SnGe2S6 (C2)

This crystal was derived from SnGe2O6 (C2; itself made from GeO2 by substitution) by replacing O by S.

r2SCAN: meta-GGA DFT (VASP), gave the structure
HSE06@PBE: hybrid DFT (GPAW), at the r2SCAN geometry
PBEsol: plane-wave DFT (GPAW), relaxed for itself

Computing times, on virtual CPUs of a shared server
Method | k-points | One run
r2SCAN (VASP) | 6×6×5 | not given
r2SCAN (GPAW) | 6×6×5 | 11 min on 8 CPUs
PBEsol (GPAW) | 6×6×5 | 4.2 min on 8 CPUs
MS2 (GPAW) | 6×6×5 | 9.9 min on 8 CPUs
HSE06@PBE (GPAW) | 4×4×3 | 7.9 min on 4 CPUs
One run is the wall time to compute the 9-atom cell from scratch, at fixed geometry with those k-points, plus any analysis of its bands, orbitals and charges, which differs between methods.

The formation energy's elemental references include the S8 molecule.

data_SnGe2S6
_symmetry_space_group_name_H-M 'C2'
_symmetry_Int_Tables_number 5
_cell_length_a 10.865
_cell_length_b 5.801
_cell_length_c 7.086
_cell_angle_alpha 90
_cell_angle_beta 91.56
_cell_angle_gamma 90
loop_
_atom_site_label
_atom_site_fract_x
_atom_site_fract_y
_atom_site_fract_z
S1 0.4664 0.1836 0.276
S2 0.1541 0.1648 0.0914
S3 0.213 0.1544 0.6207
Ge1 0.272 0.2719 0.3364
Sn1 0 0.4506 0

Sn has 4 S at 2.41 to 2.43 Å; Ge has 4 S at 2.22 to 2.25 Å.

Property | Method and value
Band gap (eV) | r2SCAN gives 2.01, HSE06@PBE gives 2.61, PBEsol gives 1.43
Formation energy (eV/atom) | r2SCAN gives −0.343, PBEsol gives −0.283
Volume per atom (Å³) | r2SCAN gives 24.80, PBEsol gives 23.92
Harmonic-mean electron mass (m_e) | r2SCAN gives 0.468, PBEsol gives 0.347

In r2SCAN the gap is indirect; the valence edge is mainly S p; the conduction edge is mainly S p and Sn s.

At 0 K, the machine-learned potential MACE-MPA-0+D3(BJ) finds no imaginary vibration in a supercell of 72 atoms.